Relaxed structures: Bi4S3

One point defect at a time was put into Bi4S3: S vacancy (6-fold site); Bi vacancy (6-fold site); Bi interstitial. The perfect cell has 28 atoms. Its lattice was held, and the atoms relaxed.

Bi4S3 (R-3m), relaxed in r2SCAN+D3(BJ):
{"group": "R-3m", "cell": {"a": 4.157, "c": 40.038}, "sites": [["Bi", "6c", 0, 0, 0.1443], ["Bi", "6c", 0, 0, 0.2893], ["S", "3a", 0, 0, 0], ["S", "6c", 0, 0, 0.4117]]}

Bi4S3 (R-3m), relaxed in rVV10:
{"group": "R-3m", "cell": {"a": 4.243, "c": 39.566}, "sites": [["Bi", "6c", 0, 0, 0.1435], ["Bi", "6c", 0, 0, 0.2883], ["S", "3a", 0, 0, 0], ["S", "6c", 0, 0, 0.4139]]}

A neutral S vacancy (6-fold site) in Bi4S3 (R-3m), 28-atom cell, relaxed in r2SCAN+D3(BJ):
{"group": "R-3m", "cell": {"a": 8.313, "c": 40.038}, "sites": [["Bi", "6c", 0, 0, 0.1451], ["Bi", "6c", 0, 0, 0.2893], ["Bi", "18h", 0.0018, 0.5009, 0.144], ["Bi", "18h", 0.0087, 0.5044, 0.7086], ["S", "6c", 0, 0, 0.4073], ["S", "9e", 0, 0.5, 0], ["S", "18h", 0.0048, 0.5024, 0.5893]]}

A neutral S vacancy (6-fold site) in Bi4S3 (R-3m), 28-atom cell, relaxed in rVV10:
{"group": "R-3m", "cell": {"a": 8.486, "c": 39.566}, "sites": [["Bi", "6c", 0, 0, 0.1442], ["Bi", "6c", 0, 0, 0.2883], ["Bi", "18h", 0.0017, 0.5008, 0.1432], ["Bi", "18h", 0.0076, 0.5038, 0.7098], ["S", "6c", 0, 0, 0.4105], ["S", "9e", 0, 0.5, 0], ["S", "18h", 0.0045, 0.5023, 0.587]]}

A neutral Bi vacancy (6-fold site) in Bi4S3 (R-3m), 28-atom cell, relaxed in r2SCAN+D3(BJ):
{"group": "R3m", "cell": {"a": 8.313, "c": 40.038}, "sites": [["Bi", "3a", 0, 0, 0.1418], ["Bi", "3a", 0, 0, 0.7071], ["Bi", "3a", 0, 0, 0.8661], ["Bi", "9b", 0.0058, 0.5029, 0.8567], ["Bi", "9b", 0.1667, 0.3334, 0.0437], ["Bi", "9b", 0.1697, 0.3394, 0.6201], ["Bi", "9b", 0.1731, 0.3463, 0.48], ["S", "3a", 0, 0, 0.4133], ["S", "3a", 0, 0, 0.5852], ["S", "3a", 0, 0, 0.9992], ["S", "9b", 0.0241, 0.512, 0.5849], ["S", "9b", 0.1756, 0.3511, 0.3349], ["S", "9b", 0.1757, 0.3514, 0.7459]]}

A neutral Bi vacancy (6-fold site) in Bi4S3 (R-3m), 28-atom cell, relaxed in rVV10:
{"group": "R3m", "cell": {"a": 8.486, "c": 39.566}, "sites": [["Bi", "3a", 0, 0, 0.1415], ["Bi", "3a", 0, 0, 0.7085], ["Bi", "3a", 0, 0, 0.8662], ["Bi", "9b", 0.0044, 0.5022, 0.8576], ["Bi", "9b", 0.1672, 0.3344, 0.0441], ["Bi", "9b", 0.169, 0.338, 0.6199], ["Bi", "9b", 0.171, 0.3419, 0.4775], ["S", "3a", 0, 0, 0.415], ["S", "3a", 0, 0, 0.584], ["S", "3a", 0, 0, 0.9995], ["S", "9b", 0.0215, 0.5107, 0.5841], ["S", "9b", 0.1749, 0.3497, 0.7474], ["S", "9b", 0.175, 0.3501, 0.3349]]}

A neutral Bi interstitial in Bi4S3 (R-3m), 28-atom cell, relaxed in r2SCAN+D3(BJ):
29
Lattice="8.3131 0 0 -4.1565 -7.1993 0 0 -4.7996 -13.3459" pbc="T T T"
S 2.084 -8.52 -13.211
S 4.162 -11.84 -13.142
S 6.02 -8.593 -13.14
S 4.055 -4.793 -12.929
Bi -0.056 -7.198 -11.583
Bi 1.993 -10.75 -11.499
Bi 4.021 -7.238 -11.459
Bi -2.172 -10.821 -11.392
S 6.188 -6.082 -10.201
S -0.017 -9.433 -10.147
S 1.864 -6.139 -10.077
S 4.091 -9.576 -9.915
Bi 3.891 -4.56 -7.99
Bi -2.007 -7.923 -7.895
Bi 1.984 -8.461 -7.583
Bi -0.358 -5.053 -7.547
Bi 4.081 -6.926 -6.08
Bi 5.891 -3.696 -5.853
Bi 2.014 -4.28 -5.721
S -1.768 -8.831 -5.456
Bi 0.323 -7.207 -5.362
Bi -0.136 -2.422 -3.499
S -2.097 -6.078 -3.004
S 1.937 -6.174 -2.86
S 4.164 -2.359 -2.857
Bi 2.016 -1.219 -1.661
Bi -0.115 -4.865 -1.641
Bi 4.128 -4.857 -1.566
Bi 6.168 -1.289 -1.491

A neutral Bi interstitial in Bi4S3 (R-3m), 28-atom cell, relaxed in rVV10:
29
Lattice="8.4856 0 0 -4.2428 -7.3488 0 0 -4.8992 -13.1885" pbc="T T T"
S 2.098 -8.65 -13.06
S 4.235 -12.118 -12.982
S 6.181 -8.743 -12.982
S 4.158 -4.873 -12.775
Bi -0.057 -7.33 -11.42
Bi 2.02 -10.949 -11.348
Bi 4.098 -7.349 -11.326
Bi -2.221 -11.035 -11.223
S 6.316 -6.141 -10.047
S -0.049 -9.647 -9.915
S 1.936 -6.245 -9.885
S 4.224 -9.747 -9.695
Bi -2.25 -8.159 -7.907
Bi 4.069 -4.735 -7.928
Bi 2.014 -8.666 -7.504
Bi -0.284 -5.166 -7.471
Bi 4.112 -7.119 -5.885
Bi 6.075 -3.81 -5.741
Bi 2.152 -4.394 -5.637
S -1.87 -9.011 -5.431
Bi 0.27 -7.391 -5.304
Bi -0.121 -2.473 -3.509
S -2.16 -6.175 -3.04
S 1.986 -6.279 -2.893
S 4.256 -2.432 -2.893
Bi 2.07 -1.224 -1.661
Bi -0.126 -4.957 -1.635
Bi 4.215 -4.944 -1.601
Bi 6.299 -1.308 -1.508
